Relaxed structures: SnGe

In SnGe, one Ge atom in 16 (site 4 of 4) was replaced by Si, P or Bi. All runs used one cell of 32 atoms, in which the atoms and the lattice relaxed.

SnGe (Cm), relaxed in r2SCAN (our DFT code):
{"group": "Cm", "cell": {"a": 16.104, "b": 4.327, "c": 7.492, "beta": 117.66}, "sites": [["Ge", "2a", 0.2143, 0, 0.8694], ["Ge", "2a", 0.23, 0.5, 0.4086], ["Ge", "2a", 0.2823, 0, 0.6217], ["Ge", "2a", 0.4616, 0, 0.8009], ["Sn", "2a", 0.027, 0, 0.7037], ["Sn", "2a", 0.0435, 0.5, 0.1989], ["Sn", "2a", 0.2736, 0.5, 0.1019], ["Sn", "2a", 0.4678, 0.5, 0.2949]]}

SnGe (Cm), relaxed in HSE06 (our DFT code):
{"group": "Cm", "cell": {"a": 16.091, "b": 4.325, "c": 7.495, "beta": 117.72}, "sites": [["Ge", "2a", 0.2146, 0, 0.8701], ["Ge", "2a", 0.2295, 0.5, 0.4075], ["Ge", "2a", 0.2821, 0, 0.6212], ["Ge", "2a", 0.4617, 0, 0.8006], ["Sn", "2a", 0.0272, 0, 0.704], ["Sn", "2a", 0.0428, 0.5, 0.1983], ["Sn", "2a", 0.2739, 0.5, 0.1025], ["Sn", "2a", 0.4681, 0.5, 0.2959]]}

SnGe (Cm), relaxed in LDA (CP2K):
{"group": "Cm", "cell": {"a": 15.787, "b": 4.248, "c": 7.341, "beta": 117.63}, "sites": [["Ge", "2a", 0.2147, 0, 0.8702], ["Ge", "2a", 0.2295, 0.5, 0.4079], ["Ge", "2a", 0.2819, 0, 0.6205], ["Ge", "2a", 0.4614, 0, 0.8003], ["Sn", "2a", 0.0273, 0, 0.7038], ["Sn", "2a", 0.0428, 0.5, 0.1989], ["Sn", "2a", 0.2744, 0.5, 0.1028], ["Sn", "2a", 0.4681, 0.5, 0.2956]]}

Si substituting for Ge (site 4 of 4) in SnGe (Cm), 1 in 16, relaxed in r2SCAN (our DFT code):
32
Lattice="-3.48 4.3211 6.6258 3.48 4.3211 -6.6258 -12.6108 -4.3211 -6.6077" pbc="T T T"
Sn -9.87 -0.004 -10.851
Sn -7.422 0 -9.564
Sn -3.783 2.161 -8.935
Ge -11.565 -2.161 -7.416
Si -11.564 2.161 -7.419
Ge -8.097 0.004 -6.957
Ge -9.341 2.161 -6.251
Ge -9.304 -2.161 -6.231
Ge -1.252 4.321 -6.238
Sn -5.66 0.007 -5.878
Sn -5.66 4.314 -5.878
Sn -13.35 0.004 -4.226
Sn -5.289 2.161 -4.23
Ge -9.55 -2.161 -3.691
Ge -9.554 2.161 -3.702
Ge -1.496 4.327 -3.696
Sn -2.863 6.482 -2.953
Sn -10.902 0 -2.938
Sn -2.84 2.161 -2.942
Sn -7.264 2.161 -2.315
Sn 0.789 4.344 -2.3
Ge -6.998 0 -0.799
Ge -6.998 4.321 -0.799
Ge -11.577 -0.004 -0.331
Ge -3.518 2.161 -0.335
Ge -3.509 6.482 -0.339
Ge -4.732 4.321 0.388
Sn -1.086 2.161 0.746
Sn -1.059 6.482 0.721
Sn -8.789 2.161 2.381
Ge -4.976 4.315 2.93
Sn -2.691 4.298 4.326

Si substituting for Ge (site 4 of 4) in SnGe (Cm), 1 in 16, relaxed in PBEsol (our DFT code):
32
Lattice="-3.4671 4.3113 6.5941 3.4671 4.3113 -6.5941 -12.5718 -4.3113 -6.5802" pbc="T T T"
Sn -9.831 -0.006 -10.809
Sn -7.392 -0.001 -9.519
Sn -3.765 2.156 -8.892
Ge -11.53 -2.156 -7.378
Si -11.528 2.156 -7.382
Ge -8.094 0.005 -6.928
Ge -9.278 -2.156 -6.205
Ge -9.317 2.156 -6.226
Ge -1.251 4.311 -6.208
Sn -5.662 0.009 -5.862
Sn -5.662 4.302 -5.862
Sn -13.299 0.006 -4.215
Sn -5.26 2.156 -4.215
Ge -9.512 -2.156 -3.676
Ge -9.514 2.156 -3.688
Ge -1.481 4.319 -3.675
Sn -10.859 0.001 -2.925
Sn -2.819 2.156 -2.924
Sn -2.847 6.467 -2.936
Sn -7.233 2.156 -2.303
Sn 0.796 4.336 -2.284
Ge -6.976 0 -0.79
Ge -6.976 4.311 -0.79
Ge -11.561 -0.005 -0.334
Ge -3.526 2.156 -0.335
Ge -3.516 6.467 -0.338
Ge -4.718 4.311 0.386
Sn -1.098 2.156 0.734
Sn -1.069 6.467 0.704
Sn -8.751 2.156 2.36
Ge -4.948 4.303 2.919
Sn -2.671 4.287 4.311

Si substituting for Ge (site 4 of 4) in SnGe (Cm), 1 in 16, relaxed in HSE06 (our DFT code):
32
Lattice="-3.4794 4.3191 6.6281 3.4794 4.3191 -6.6281 -12.5954 -4.3191 -6.6032" pbc="T T T"
Sn -9.859 -0.004 -10.847
Sn -7.414 0 -9.562
Sn -3.776 2.16 -8.936
Ge -11.554 -2.16 -7.417
Si -11.553 2.16 -7.419
Ge -8.08 0.005 -6.955
Ge -9.292 -2.16 -6.229
Ge -9.329 2.16 -6.25
Ge -1.247 4.319 -6.239
Sn -5.646 0.007 -5.871
Sn -5.646 4.312 -5.871
Sn -13.338 0.004 -4.219
Sn -5.286 2.16 -4.227
Ge -9.542 -2.16 -3.687
Ge -9.547 2.16 -3.698
Ge -1.496 4.325 -3.694
Sn -2.862 6.479 -2.952
Sn -10.894 0 -2.934
Sn -2.84 2.16 -2.941
Sn -7.257 2.16 -2.314
Sn 0.789 4.343 -2.302
Ge -6.994 0 -0.8
Ge -6.994 4.319 -0.8
Ge -11.559 -0.005 -0.327
Ge -3.508 2.16 -0.335
Ge -3.498 6.479 -0.338
Ge -4.726 4.319 0.389
Sn -1.051 6.479 0.727
Sn -1.079 2.16 0.751
Sn -8.785 2.16 2.387
Ge -4.975 4.313 2.934
Sn -2.691 4.295 4.326

Si substituting for Ge (site 4 of 4) in SnGe (Cm), 1 in 16, relaxed in LDA (CP2K):
32
Lattice="-3.411 4.2428 6.492 3.411 4.2428 -6.492 -12.3715 -4.2428 -6.4799" pbc="T T T"
Sn -9.686 -0.003 -10.638
Sn -7.291 -0.001 -9.378
Sn -3.714 2.121 -8.762
Ge -11.346 -2.121 -7.274
Si -11.346 2.121 -7.277
Ge -7.938 0.004 -6.818
Ge -9.124 -2.121 -6.114
Ge -9.157 2.121 -6.132
Ge -1.226 4.243 -6.118
Sn -5.549 0.005 -5.752
Sn -5.549 4.237 -5.752
Sn -13.097 0.003 -4.146
Sn -5.193 2.121 -4.149
Ge -9.373 -2.121 -3.62
Ge -9.375 2.121 -3.63
Ge -1.473 4.249 -3.622
Sn -10.702 0.001 -2.886
Sn -2.797 2.121 -2.889
Sn -2.816 6.364 -2.896
Sn -7.125 2.121 -2.275
Sn 0.773 4.264 -2.259
Ge -6.865 0 -0.788
Ge -6.865 4.243 -0.788
Ge -11.349 -0.004 -0.326
Ge -3.446 2.121 -0.329
Ge -3.438 6.364 -0.331
Ge -4.637 4.243 0.374
Sn -1.061 2.121 0.74
Sn -1.036 6.364 0.718
Sn -8.62 2.121 2.332
Ge -4.884 4.237 2.87
Sn -2.638 4.221 4.233

P substituting for Ge (site 4 of 4) in SnGe (Cm), 1 in 16, relaxed in r2SCAN (our DFT code):
32
Lattice="-3.4717 4.3444 6.6023 3.4717 4.3444 -6.6023 -12.6048 -4.3444 -6.5969" pbc="T T T"
Sn -9.833 0.024 -10.827
Sn -7.394 -0.001 -9.526
Sn -3.767 2.172 -8.895
P -11.562 2.172 -7.425
Ge -11.557 -2.172 -7.348
Ge -8.11 -0.016 -6.939
Ge -9.316 2.172 -6.269
Ge -9.288 -2.172 -6.204
Ge -1.257 4.348 -6.229
Sn -5.664 0.012 -5.862
Sn -5.664 4.332 -5.862
Sn -13.304 -0.024 -4.225
Sn -5.286 2.172 -4.23
Ge -9.526 -2.172 -3.67
Ge -9.558 2.172 -3.716
Ge -1.513 4.358 -3.688
Sn -10.865 0.001 -2.924
Sn -2.836 2.172 -2.933
Sn -2.872 6.517 -2.947
Sn -7.26 2.172 -2.319
Sn 0.782 4.329 -2.299
Ge -7.001 0.005 -0.809
Ge -7.001 4.34 -0.809
Ge -11.582 0.016 -0.337
Ge -3.546 2.172 -0.342
Ge -3.517 6.517 -0.34
Ge -4.729 4.341 0.373
Sn -1.123 2.172 0.738
Sn -1.066 6.517 0.745
Sn -8.789 2.172 2.35
Ge -4.984 4.331 2.914
Sn -2.69 4.36 4.303

P substituting for Ge (site 4 of 4) in SnGe (Cm), 1 in 16, relaxed in PBEsol (our DFT code):
32
Lattice="-3.4555 4.33 6.5761 3.4555 4.33 -6.5761 -12.5562 -4.33 -6.5763" pbc="T T T"
Sn -9.786 0.028 -10.798
Sn -7.357 -0.002 -9.493
Sn -3.739 2.165 -8.857
P -11.518 2.165 -7.399
Ge -11.516 -2.165 -7.309
Ge -8.106 -0.015 -6.926
Ge -9.294 2.165 -6.255
Ge -9.256 -2.165 -6.173
Ge -1.256 4.331 -6.199
Sn -5.669 0.022 -5.852
Sn -5.669 4.308 -5.852
Sn -13.242 -0.028 -4.222
Sn -5.249 2.165 -4.212
Ge -9.509 2.165 -3.71
Ge -1.49 4.348 -3.668
Ge -9.474 -2.165 -3.65
Sn -10.813 0.002 -2.917
Sn -2.805 2.165 -2.921
Sn -2.859 6.495 -2.939
Sn -7.225 2.165 -2.307
Sn 0.796 4.317 -2.28
Ge -6.973 0.004 -0.797
Ge -6.973 4.326 -0.797
Ge -11.562 0.015 -0.35
Ge -3.56 2.165 -0.353
Ge -3.517 6.495 -0.345
Ge -4.711 4.329 0.377
Sn -1.145 2.165 0.723
Sn -1.069 6.495 0.734
Sn -8.747 2.165 2.321
Ge -4.946 4.312 2.908
Sn -2.659 4.344 4.297

P substituting for Ge (site 4 of 4) in SnGe (Cm), 1 in 16, relaxed in HSE06 (our DFT code):
32
Lattice="-3.4718 4.3453 6.6038 3.4718 4.3453 -6.6038 -12.5823 -4.3453 -6.5863" pbc="T T T"
Sn -9.814 0.025 -10.818
Sn -7.379 0 -9.52
Sn -3.756 2.173 -8.891
P -11.544 2.173 -7.418
Ge -11.536 -2.173 -7.339
Ge -8.092 -0.015 -6.936
Ge -9.3 2.173 -6.263
Ge -9.266 -2.173 -6.197
Ge -1.246 4.349 -6.226
Sn -5.65 0.012 -5.853
Sn -5.65 4.333 -5.853
Sn -13.286 -0.025 -4.214
Sn -5.278 2.173 -4.226
Ge -9.514 -2.173 -3.663
Ge -9.546 2.173 -3.707
Ge -1.51 4.359 -3.684
Sn -10.851 0 -2.917
Sn -2.831 2.173 -2.93
Sn -2.868 6.518 -2.945
Sn -7.247 2.173 -2.314
Sn 0.785 4.333 -2.296
Ge -6.993 0.005 -0.805
Ge -6.993 4.34 -0.805
Ge -11.564 0.015 -0.332
Ge -3.537 2.173 -0.341
Ge -3.506 6.518 -0.34
Ge -4.718 4.342 0.378
Sn -1.118 2.173 0.742
Sn -1.057 6.518 0.748
Sn -8.783 2.173 2.357
Ge -4.982 4.332 2.92
Sn -2.687 4.357 4.307

P substituting for Ge (site 4 of 4) in SnGe (Cm), 1 in 16, relaxed in LDA (CP2K):
32
Lattice="-3.4027 4.2606 6.4764 3.4027 4.2606 -6.4764 -12.3608 -4.2606 -6.4747" pbc="T T T"
Sn -9.648 0.023 -10.626
Sn -7.263 0 -9.356
Sn -3.695 2.13 -8.73
P -11.336 2.13 -7.29
Ge -11.334 -2.13 -7.21
Ge -7.948 -0.014 -6.815
Ge -9.104 -2.13 -6.089
Ge -9.128 2.13 -6.149
Ge -1.229 4.264 -6.111
Sn -5.553 0.012 -5.741
Sn -5.553 4.248 -5.741
Sn -13.051 -0.023 -4.149
Sn -5.189 2.13 -4.149
Ge -9.343 -2.13 -3.601
Ge -9.375 2.13 -3.643
Ge -1.486 4.273 -3.617
Sn -10.665 0 -2.879
Sn -2.79 2.13 -2.883
Sn -2.823 6.391 -2.895
Sn -7.118 2.13 -2.277
Sn 0.769 4.241 -2.261
Ge -6.865 0.004 -0.794
Ge -6.865 4.257 -0.794
Ge -11.351 0.014 -0.339
Ge -3.472 2.13 -0.34
Ge -3.445 6.391 -0.336
Ge -4.631 4.257 0.365
Sn -1.098 2.13 0.734
Sn -1.046 6.391 0.741
Sn -8.619 2.13 2.306
Ge -4.888 4.248 2.859
Sn -2.633 4.28 4.215

Bi substituting for Ge (site 4 of 4) in SnGe (Cm), 1 in 16, relaxed in r2SCAN (our DFT code):
32
Lattice="-3.5081 4.3701 6.6558 3.5081 4.3701 -6.6558 -12.7512 -4.3701 -6.6581" pbc="T T T"
Sn -9.941 0.05 -10.923
Sn -7.48 0.005 -9.607
Sn -3.834 2.185 -8.985
Ge -11.687 -2.185 -7.46
Bi -11.698 2.185 -7.433
Ge -8.112 -0.038 -6.979
Ge -9.384 -2.185 -6.287
Ge -1.31 4.374 -6.307
Ge -9.158 2.185 -6.186
Sn -5.671 -0.03 -5.894
Sn -5.671 4.4 -5.894
Sn -13.449 -0.05 -4.267
Sn -5.409 2.185 -4.29
Ge -1.59 4.343 -3.768
Ge -9.642 -2.185 -3.732
Ge -9.635 2.185 -3.684
Sn -10.988 -0.005 -2.951
Sn -2.956 2.185 -2.979
Sn -2.859 6.555 -2.939
Sn 0.738 4.217 -2.46
Sn -7.336 2.185 -2.313
Ge -7.076 -0.001 -0.83
Ge -7.076 4.371 -0.83
Ge -11.62 0.038 -0.323
Ge -3.591 2.185 -0.348
Ge -3.634 6.555 -0.341
Ge -4.818 4.366 0.349
Sn -1.124 2.185 0.702
Sn -1.299 6.555 0.916
Sn -8.839 2.185 2.431
Ge -5.099 4.397 2.888
Sn -2.77 4.523 4.195

Bi substituting for Ge (site 4 of 4) in SnGe (Cm), 1 in 16, relaxed in PBEsol (our DFT code):
32
Lattice="-3.4948 4.3555 6.6263 3.4948 4.3555 -6.6263 -12.7069 -4.3555 -6.6305" pbc="T T T"
Sn -9.885 0.084 -10.886
Sn -7.437 0.004 -9.567
Sn -3.81 2.178 -8.938
Ge -11.633 -2.178 -7.439
Bi -11.694 2.178 -7.354
Ge -8.105 -0.042 -6.957
Ge -9.358 -2.178 -6.258
Ge -1.313 4.358 -6.276
Ge -9.134 2.178 -6.173
Sn -5.671 -0.041 -5.876
Sn -5.671 4.397 -5.876
Sn -13.38 -0.084 -4.26
Sn -5.388 2.178 -4.29
Ge -9.591 -2.178 -3.715
Ge -9.588 2.178 -3.678
Ge -1.569 4.323 -3.747
Sn -2.946 2.178 -2.973
Sn -10.932 -0.004 -2.941
Sn -2.82 6.533 -2.916
Sn 0.757 4.218 -2.447
Sn -7.301 2.178 -2.305
Ge -7.055 0.001 -0.821
Ge -7.055 4.354 -0.821
Ge -3.61 2.178 -0.36
Ge -11.6 0.042 -0.331
Ge -3.646 6.533 -0.343
Ge -4.807 4.353 0.35
Sn -1.137 2.178 0.648
Sn -1.347 6.533 0.969
Sn -8.784 2.178 2.431
Ge -5.064 4.388 2.879
Sn -2.738 4.493 4.18

Bi substituting for Ge (site 4 of 4) in SnGe (Cm), 1 in 16, relaxed in HSE06 (our DFT code):
32
Lattice="-3.5073 4.3713 6.658 3.5073 4.3713 -6.658 -12.7283 -4.3713 -6.6495" pbc="T T T"
Sn -9.922 0.046 -10.915
Sn -7.465 0.005 -9.6
Sn -3.821 2.186 -8.985
Ge -11.669 -2.186 -7.446
Bi -11.676 2.186 -7.439
Ge -8.096 -0.038 -6.975
Ge -9.364 -2.186 -6.279
Ge -1.299 4.375 -6.306
Ge -9.147 2.186 -6.183
Sn -5.657 -0.028 -5.887
Sn -5.657 4.399 -5.887
Sn -13.429 -0.046 -4.257
Sn -5.4 2.186 -4.285
Ge -1.588 4.345 -3.765
Ge -9.63 -2.186 -3.723
Ge -9.625 2.186 -3.677
Sn -2.95 2.186 -2.976
Sn -10.973 -0.005 -2.942
Sn -2.855 6.557 -2.938
Sn 0.739 4.216 -2.458
Sn -7.326 2.186 -2.31
Ge -7.068 -0.001 -0.828
Ge -7.068 4.373 -0.828
Ge -11.603 0.038 -0.317
Ge -3.581 2.186 -0.347
Ge -3.62 6.557 -0.341
Ge -4.807 4.368 0.352
Sn -1.121 2.186 0.715
Sn -1.281 6.557 0.91
Sn -8.831 2.186 2.433
Ge -5.095 4.398 2.892
Sn -2.768 4.527 4.2

Bi substituting for Ge (site 4 of 4) in SnGe (Cm), 1 in 16, relaxed in LDA (CP2K):
32
Lattice="-3.4376 4.2866 6.5292 3.4376 4.2866 -6.5292 -12.4978 -4.2866 -6.5328" pbc="T T T"
Sn -9.75 0.046 -10.717
Sn -7.343 0.006 -9.432
Sn -3.755 2.143 -8.819
Ge -11.456 -2.143 -7.313
Bi -11.459 2.143 -7.305
Ge -7.948 -0.04 -6.851
Ge -9.197 -2.143 -6.166
Ge -1.279 4.29 -6.188
Ge -8.966 2.143 -6.066
Sn -5.556 -0.029 -5.773
Sn -5.556 4.316 -5.773
Sn -13.188 -0.046 -4.188
Sn -5.307 2.143 -4.209
Ge -9.453 -2.143 -3.659
Ge -1.562 4.259 -3.695
Ge -9.45 2.143 -3.611
Sn -10.781 -0.006 -2.903
Sn -2.907 2.143 -2.927
Sn -2.808 6.43 -2.886
Sn 0.725 4.131 -2.416
Sn -7.191 2.143 -2.272
Ge -6.936 -0.002 -0.816
Ge -6.936 4.288 -0.816
Ge -11.385 0.04 -0.322
Ge -3.515 2.143 -0.344
Ge -3.554 6.43 -0.336
Ge -4.716 4.283 0.342
Sn -1.101 2.143 0.704
Sn -1.258 6.43 0.899
Sn -8.664 2.143 2.384
Ge -5 4.314 2.835
Sn -2.712 4.442 4.114
